Crystal record: GaB2P3 (Cmc21)

The starting structure is that of BP (P6_3mc), with 1/3 of the B replaced by Ga in one ordered arrangement.

The geometry is from PBE (VASP, 520 eV cutoff) under symmetry constraints. Values from the machine-learned potential MACE-MPA-0 follow a separate relaxation.

Computing times, on virtual CPUs of a shared server
Method | k-points | One run
PBE (VASP) | 7×4×3 | not given
r2SCAN (GPAW) | 7×4×3 | 4.9 min on 2 CPUs
MACE-MPA-0 | n/a | under 1 s on 1 CPU
One run is the wall time to compute the 12-atom cell from scratch, at fixed geometry with those k-points, plus any analysis of its bands, orbitals and charges, which differs between methods.

The formation energy's elemental references include orthorhombic P. The hardness isn't simulated, but is estimated as 0.151 times the shear modulus, by Teter's empirical rule. In tests on known covalent crystals, that was typically within 20% of the measured hardness, and at times 50% off. It leaves out the hardening of real samples by alloying, dopants and other defects.

The crystal is orthorhombic (Cmc21). Its primitive cell in POSCAR format:
GaB2P3
1.0
3.3836 0 0
0 0 -5.6557
-1.6918 9.0345 0
B P Ga
4 6 2
Direct
0.2262 0.0038 0.4525
0.7738 0.5038 0.5475
0.8771 0.9985 0.7542
0.1229 0.4985 0.2458
0.224 0.6323 0.448
0.776 0.1323 0.552
0.8733 0.6483 0.7466
0.4291 0.094 0.8583
0.5709 0.594 0.1417
0.1267 0.1483 0.2534
0.4441 0.498 0.8881
0.5559 0.998 0.1119

Ga has 4 P at 2.28 to 2.35 Å; B has 4 P at 1.98 to 2.10 Å.

At 0 K, PBE finds no imaginary vibration at the zone centre.

Property | PBE | MACE-MPA-0
Formation energy (eV/atom) | −0.240 | −0.210
Bulk modulus (GPa) | 122 | 99
Vickers hardness estimate (GPa) | 15.0 | 8.4
Shear modulus (GPa) | 100 | 55